Tetragonal Cs2RbTaS8 from first principles

This crystal was built from Rb3TaO8 (I-42m) by replacing 66.7% of the Rb by Cs in an ordered pattern, then replacing O by S.

How was it computed?
We optimised the atoms and lattice with plane-wave LDA in our DFT code, keeping the symmetry. We then ran PBE (GPAW) on the result. For comparison we relaxed it with the machine-learned potential MACE-MPA-0.

Computing times, on virtual CPUs of a shared Intel Xeon (Granite Rapids) server
Method | k-points | One run
LDA (our DFT code) | 5×5×5 | 96 s on 1 CPU
PBE (GPAW) | 5×5×5 | not given
MACE-MPA-0 | n/a | under 1 s on 1 CPU
One run is the wall time to compute the 12-atom cell from scratch, at fixed geometry with those k-points, plus any analysis of its bands, orbitals and charges, which differs between methods.

The formation energy's elemental references include the S8 molecule.

Where are the atoms?
Tetragonal, I-42m (No. 121), with a = 8.390 Å, c = 9.041 Å
S 8i (0.213, 0.213, 0.000), 8i (0.367, 0.367, 0.296)
Rb 2b (0, 0, 1/2)
Cs 4d (0, 1/2, 1/4)
Ta 2a (0, 0, 0)

Rb has 8 S at 3.11 to 3.41 Å; Ta has 8 S at 2.43 to 2.53 Å.

What is known of its stability?
At 0 K, LDA finds no imaginary vibration at the zone centre, though MACE-MPA-0 finds a vibration that is very soft or unstable.

What does the calculation predict?
Property | LDA | MACE-MPA-0 | PBE
Band gap (eV) | 0.78 | n/a | 0.95
Formation energy (eV/atom) | −0.975 | −0.836 | n/a
Volume per atom (Å³) | 26.52 | 30.61 | n/a
Bulk modulus (GPa) | 24 | n/a | n/a
Harmonic-mean electron mass (m_e) | 0.711 | n/a | 0.786
Harmonic-mean hole mass (m_e) | 1.38 | n/a | 1.46
Shear modulus (GPa) | 11 | n/a | n/a
Highest TO phonon at Γ (cm⁻¹) | 523 | 522 | n/a

In LDA the gap is indirect; the valence edge is mainly S p; the conduction edge is mainly Ta d.